Relaxed structures: Sc5Ni2Sn

In Sc5Ni2Sn, one Ni atom in 8 was replaced by Co or Pd. All runs used one cell of 32 atoms, in which the atoms and the lattice relaxed.

Sc5Ni2Sn (Fmmm), relaxed in r2SCAN:
{"group": "Fmmm", "cell": {"a": 10.167, "b": 10.173, "c": 12.391}, "sites": [["Ni", "8g", 0.1289, 0, 0.5], ["Ni", "8h", 0, 0.1288, 0], ["Sc", "8e", 0.25, 0.25, 0], ["Sc", "16m", 0, 0.1581, 0.3647], ["Sc", "16n", 0.1584, 0, 0.1353], ["Sn", "8f", 0.25, 0.25, 0.25]]}

Sc5Ni2Sn (Fmmm), relaxed in PBEsol:
{"group": "Fmmm", "cell": {"a": 10.051, "b": 10.055, "c": 12.305}, "sites": [["Ni", "8g", 0.1289, 0, 0.5], ["Ni", "8h", 0, 0.129, 0], ["Sc", "8e", 0.25, 0.25, 0], ["Sc", "16m", 0, 0.1583, 0.3641], ["Sc", "16n", 0.1585, 0, 0.1358], ["Sn", "8f", 0.25, 0.25, 0.25]]}

Sc5Ni2Sn (Fmmm), relaxed in HSE06:
{"group": "Fmmm", "cell": {"a": 10.188, "b": 10.202, "c": 12.326}, "sites": [["Ni", "8g", 0.1304, 0, 0.5], ["Ni", "8h", 0, 0.1304, 0], ["Sc", "8e", 0.25, 0.25, 0], ["Sc", "16m", 0, 0.1537, 0.3618], ["Sc", "16n", 0.1544, 0, 0.1381], ["Sn", "8f", 0.25, 0.25, 0.25]]}

Co substituting for Ni in Sc5Ni2Sn (Fmmm), 1 in 8, relaxed in r2SCAN:
{"group": "Cmm2", "cell": {"a": 10.248, "b": 12.425, "c": 10.063}, "sites": [["Co", "2b", 0, 0.5, 0.118], ["Ni", "2a", 0, 0, 0.6187], ["Ni", "2a", 0, 0, 0.8799], ["Ni", "2b", 0, 0.5, 0.3834], ["Ni", "4d", 0.1258, 0.5, 0.7507], ["Ni", "4d", 0.1268, 0, 0.2504], ["Sc", "4d", 0.2478, 0.5, 0.4992], ["Sc", "4d", 0.2488, 0.5, 0.9994], ["Sc", "4e", 0, 0.1349, 0.0905], ["Sc", "4e", 0, 0.1354, 0.4113], ["Sc", "4e", 0, 0.3637, 0.5933], ["Sc", "4e", 0, 0.3647, 0.9161], ["Sc", "8f", 0.1557, 0.3664, 0.2471], ["Sc", "8f", 0.1574, 0.1336, 0.7488], ["Sn", "4c", 0.25, 0.25, 0.4987], ["Sn", "4c", 0.25, 0.25, 0.9985]]}

Co substituting for Ni in Sc5Ni2Sn (Fmmm), 1 in 8, relaxed in PBEsol:
{"group": "Cmm2", "cell": {"a": 10.092, "b": 12.344, "c": 9.978}, "sites": [["Co", "2b", 0, 0.5, 0.1197], ["Ni", "2a", 0, 0, 0.6193], ["Ni", "2a", 0, 0, 0.8789], ["Ni", "2b", 0, 0.5, 0.3833], ["Ni", "4d", 0.1271, 0.5, 0.7507], ["Ni", "4d", 0.128, 0, 0.2503], ["Sc", "4d", 0.2475, 0.5, 0.4989], ["Sc", "4d", 0.249, 0.5, 0.9994], ["Sc", "4e", 0, 0.1352, 0.0909], ["Sc", "4e", 0, 0.1358, 0.4107], ["Sc", "4e", 0, 0.3632, 0.5944], ["Sc", "4e", 0, 0.3648, 0.9163], ["Sc", "8f", 0.1565, 0.3655, 0.2469], ["Sc", "8f", 0.1582, 0.1345, 0.7486], ["Sn", "4c", 0.25, 0.25, 0.4984], ["Sn", "4c", 0.25, 0.25, 0.9983]]}

Co substituting for Ni in Sc5Ni2Sn (Fmmm), 1 in 8, relaxed in HISS (doubtful: it relaxed to a cell whose proportions differ from the given one's by over 8%):
{"group": "Cmm2", "cell": {"a": 10.833, "b": 12.25, "c": 9.749}, "sites": [["Co", "2b", 0, 0.5, 0.1048], ["Ni", "2a", 0, 0, 0.6095], ["Ni", "2a", 0, 0, 0.8892], ["Ni", "2b", 0, 0.5, 0.3895], ["Ni", "4d", 0.119, 0, 0.2524], ["Ni", "4d", 0.1199, 0.5, 0.7537], ["Sc", "4d", 0.2482, 0.5, 0.4996], ["Sc", "4d", 0.2483, 0.5, 0.9996], ["Sc", "4e", 0, 0.1354, 0.086], ["Sc", "4e", 0, 0.1375, 0.4166], ["Sc", "4e", 0, 0.3628, 0.9195], ["Sc", "4e", 0, 0.3649, 0.5868], ["Sc", "8f", 0.1436, 0.3687, 0.2467], ["Sc", "8f", 0.1462, 0.1328, 0.7493], ["Sn", "4c", 0.25, 0.25, 0.4982], ["Sn", "4c", 0.25, 0.25, 0.9989]]}

Co substituting for Ni in Sc5Ni2Sn (Fmmm), 1 in 8, relaxed in HSE06:
{"group": "Cmm2", "cell": {"a": 10.762, "b": 12.274, "c": 9.799}, "sites": [["Co", "2b", 0, 0.5, 0.1057], ["Ni", "2a", 0, 0, 0.6106], ["Ni", "2a", 0, 0, 0.8881], ["Ni", "2b", 0, 0.5, 0.3893], ["Ni", "4d", 0.1197, 0, 0.2524], ["Ni", "4d", 0.1203, 0.5, 0.7529], ["Sc", "4d", 0.2479, 0.5, 0.9995], ["Sc", "4d", 0.2485, 0.5, 0.4998], ["Sc", "4e", 0, 0.1357, 0.0865], ["Sc", "4e", 0, 0.1378, 0.4161], ["Sc", "4e", 0, 0.3623, 0.9187], ["Sc", "4e", 0, 0.3641, 0.5874], ["Sc", "8f", 0.145, 0.3686, 0.2469], ["Sc", "8f", 0.1474, 0.1328, 0.7494], ["Sn", "4c", 0.25, 0.25, 0.4983], ["Sn", "4c", 0.25, 0.25, 0.999]]}

Pd substituting for Ni in Sc5Ni2Sn (Fmmm), 1 in 8, relaxed in r2SCAN:
{"group": "Cmm2", "cell": {"a": 10.096, "b": 12.379, "c": 10.335}, "sites": [["Ni", "2a", 0, 0, 0.6261], ["Ni", "2a", 0, 0, 0.8768], ["Ni", "2b", 0, 0.5, 0.3825], ["Ni", "4d", 0.1311, 0, 0.25], ["Ni", "4d", 0.1314, 0.5, 0.7488], ["Pd", "2b", 0, 0.5, 0.1181], ["Sc", "4d", 0.2476, 0, 0.996], ["Sc", "4d", 0.248, 0, 0.5043], ["Sc", "4e", 0, 0.1334, 0.4057], ["Sc", "4e", 0, 0.1337, 0.0933], ["Sc", "4e", 0, 0.3615, 0.8951], ["Sc", "4e", 0, 0.3643, 0.5893], ["Sc", "8f", 0.158, 0.1377, 0.7506], ["Sc", "8f", 0.1649, 0.364, 0.2554], ["Sn", "4c", 0.25, 0.25, 0.0021], ["Sn", "4c", 0.25, 0.25, 0.5016]]}

Pd substituting for Ni in Sc5Ni2Sn (Fmmm), 1 in 8, relaxed in PBEsol:
{"group": "Cmm2", "cell": {"a": 10.016, "b": 12.296, "c": 10.18}, "sites": [["Ni", "2a", 0, 0, 0.6247], ["Ni", "2a", 0, 0, 0.8785], ["Ni", "2b", 0, 0.5, 0.3823], ["Ni", "4d", 0.1299, 0, 0.25], ["Ni", "4d", 0.1303, 0.5, 0.7483], ["Pd", "2b", 0, 0.5, 0.1175], ["Sc", "4d", 0.2479, 0, 0.5042], ["Sc", "4d", 0.2479, 0, 0.9968], ["Sc", "4e", 0, 0.1346, 0.4063], ["Sc", "4e", 0, 0.1352, 0.0925], ["Sc", "4e", 0, 0.3608, 0.8957], ["Sc", "4e", 0, 0.3639, 0.5878], ["Sc", "8f", 0.158, 0.1375, 0.751], ["Sc", "8f", 0.1642, 0.3632, 0.2554], ["Sn", "4c", 0.25, 0.25, 0.002], ["Sn", "4c", 0.25, 0.25, 0.5023]]}

Pd substituting for Ni in Sc5Ni2Sn (Fmmm), 1 in 8, relaxed in HISS (doubtful: it relaxed to a cell whose proportions differ from the given one's by over 8%):
{"group": "Cmm2", "cell": {"a": 9.797, "b": 12.252, "c": 10.875}, "sites": [["Ni", "2a", 0, 0, 0.6317], ["Ni", "2a", 0, 0, 0.8696], ["Ni", "2b", 0, 0.5, 0.3738], ["Ni", "4d", 0.139, 0, 0.2517], ["Ni", "4d", 0.1399, 0.5, 0.7484], ["Pd", "2b", 0, 0.5, 0.1217], ["Sc", "4d", 0.2458, 0, 0.9961], ["Sc", "4d", 0.2495, 0, 0.5019], ["Sc", "4e", 0, 0.1331, 0.3972], ["Sc", "4e", 0, 0.1333, 0.1064], ["Sc", "4e", 0, 0.3651, 0.8904], ["Sc", "4e", 0, 0.3664, 0.6033], ["Sc", "8f", 0.1637, 0.1373, 0.7489], ["Sc", "8f", 0.1688, 0.3631, 0.2536], ["Sn", "4c", 0.25, 0.25, 0.0009], ["Sn", "4c", 0.25, 0.25, 0.5001]]}

Pd substituting for Ni in Sc5Ni2Sn (Fmmm), 1 in 8, relaxed in HSE06:
{"group": "Cmm2", "cell": {"a": 9.837, "b": 12.276, "c": 10.815}, "sites": [["Ni", "2a", 0, 0, 0.6311], ["Ni", "2a", 0, 0, 0.87], ["Ni", "2b", 0, 0.5, 0.3746], ["Ni", "4d", 0.1382, 0, 0.2514], ["Ni", "4d", 0.1395, 0.5, 0.7486], ["Pd", "2b", 0, 0.5, 0.1222], ["Sc", "4d", 0.246, 0, 0.9963], ["Sc", "4d", 0.2492, 0, 0.5017], ["Sc", "4e", 0, 0.1331, 0.3979], ["Sc", "4e", 0, 0.1332, 0.1051], ["Sc", "4e", 0, 0.3653, 0.8914], ["Sc", "4e", 0, 0.3667, 0.6022], ["Sc", "8f", 0.163, 0.1378, 0.7491], ["Sc", "8f", 0.1681, 0.3625, 0.2535], ["Sn", "4c", 0.25, 0.25, 0.0011], ["Sn", "4c", 0.25, 0.25, 0.5003]]}
